Trigonal Os7Ru2As6 from first principles

This crystal was built from Ru3P2 (P-3m1) by replacing P by As, then replacing 77.8% of the Ru by Os in an ordered pattern.

How was it computed?
r2SCAN: meta-GGA DFT (our DFT code), gave the structure
HSE06: hybrid DFT (our DFT code), at the r2SCAN geometry
SevenNet-0: machine-learned potential, relaxed for itself

Computing times, on virtual CPUs of a shared AMD EPYC server
Method | k-points | One run
r2SCAN (our DFT code) | 6×6×6 | 3 min on 1 CPU
r2SCAN (GPAW) | 6×6×6 | not given
r2SCAN+SOC (our DFT code) | 6×6×6 | 1.8 min on 6 CPUs
HSE06 (our DFT code) | 6×6×6 | 76 s on 16 CPUs
SevenNet-0 | n/a | under 1 s on 1 CPU
One run is the wall time to compute the 15-atom cell from scratch, at fixed geometry with those k-points, plus any analysis of its bands, orbitals and charges, which differs between methods.

HSE06 tends to make a metal's bands too wide and its moments too large, so a GGA is often nearer to measurement. The density of states is a broadened average over interpolated bands, and can be 20% or more from the value at the Fermi level itself.

Where are the atoms?
Trigonal, R3 (No. 146, hexagonal axes), with a = 6.927 Å, c = 16.727 Å
As 9b (0.3332, 0.3324, 0.2588), 3a (0, 0, 0.4070), 3a (0, 0, 0.7416), 3a (0, 0, 0.0747)
Os 9b (0.0004, 0.3347, 0.3333), 9b (0.0008, 0.6666, 0.1121), 3a (0, 0, 0.5544)
Ru 3a (0, 0, 0.8884), 3a (0, 0, 0.2215)

What does the calculation predict?
Formation energy (eV/atom): r2SCAN gives 0.335, SevenNet-0 gives 0.231
Volume per atom (Å³): r2SCAN gives 15.44, SevenNet-0 gives 16.22
Density of states within 0.4 eV of E_F (states/eV per atom): r2SCAN gives 0.67, HSE06 gives 0.53

It has no band gap in r2SCAN, and the states at the Fermi level are mainly Os d. It has none in HSE06 either.

What is known of its stability?
At 0 K, SevenNet-0 finds it unstable, with imaginary vibration at the zone centre (down to 50i cm⁻¹). In r2SCAN it is unstable against its elements.